Relaxed structures: Hf3Nb2N5

In Hf3Nb2N5, every Hf atom was replaced by Ti or Zr. Each began in the structure of Hf3Nb2N5, and the atoms and the lattice relaxed within its symmetry.

Ti3Nb2N5 (R-3m), unstable to distortion according to a learned potential, relaxed in r2SCAN (VASP):
{"group": "R-3m", "cell": {"a": 3.032, "c": 37.742}, "sites": [["N", "3a", 0, 0, 0], ["N", "6c", 0, 0, 0.199], ["N", "6c", 0, 0, 0.4042], ["Nb", "6c", 0, 0, 0.2977], ["Ti", "3b", 0, 0, 0.5], ["Ti", "6c", 0, 0, 0.1019]]}

Zr3Nb2N5 (R-3m), unstable to distortion according to a learned potential, relaxed in r2SCAN (VASP) (doubtful: two programs disagree under PBEsol):
{"group": "R-3m", "cell": {"a": 3.194, "c": 39.062}, "sites": [["N", "3a", 0, 0, 0], ["N", "6c", 0, 0, 0.2013], ["N", "6c", 0, 0, 0.3972], ["Nb", "6c", 0, 0, 0.301], ["Zr", "3b", 0, 0, 0.5], ["Zr", "6c", 0, 0, 0.0978]]}

Zr3Nb2N5 (R-3m), unstable to distortion according to a learned potential, relaxed in PBEsol (VASP) (doubtful: two programs disagree under PBEsol):
{"group": "R-3m", "cell": {"a": 3.169, "c": 38.807}, "sites": [["N", "3a", 0, 0, 0], ["N", "6c", 0, 0, 0.2013], ["N", "6c", 0, 0, 0.3969], ["Nb", "6c", 0, 0, 0.3012], ["Zr", "3b", 0, 0, 0.5], ["Zr", "6c", 0, 0, 0.0979]]}

Ti3Nb2N5 (R-3m), held on the lattice of Hf3Nb2N5, relaxed in r2SCAN (VASP):
{"group": "R-3m", "cell": {"a": 3.157, "c": 38.86}, "sites": [["N", "3a", 0, 0, 0], ["N", "6c", 0, 0, 0.1992], ["N", "6c", 0, 0, 0.4032], ["Nb", "6c", 0, 0, 0.298], ["Ti", "3b", 0, 0, 0.5], ["Ti", "6c", 0, 0, 0.1013]]}

Ti3Nb2N5 (R-3m), held on the lattice of Hf3Nb2N5, relaxed in PBEsol (VASP):
{"group": "R-3m", "cell": {"a": 3.139, "c": 38.601}, "sites": [["N", "3a", 0, 0, 0], ["N", "6c", 0, 0, 0.1993], ["N", "6c", 0, 0, 0.4029], ["Nb", "6c", 0, 0, 0.2981], ["Ti", "3b", 0, 0, 0.5], ["Ti", "6c", 0, 0, 0.1014]]}
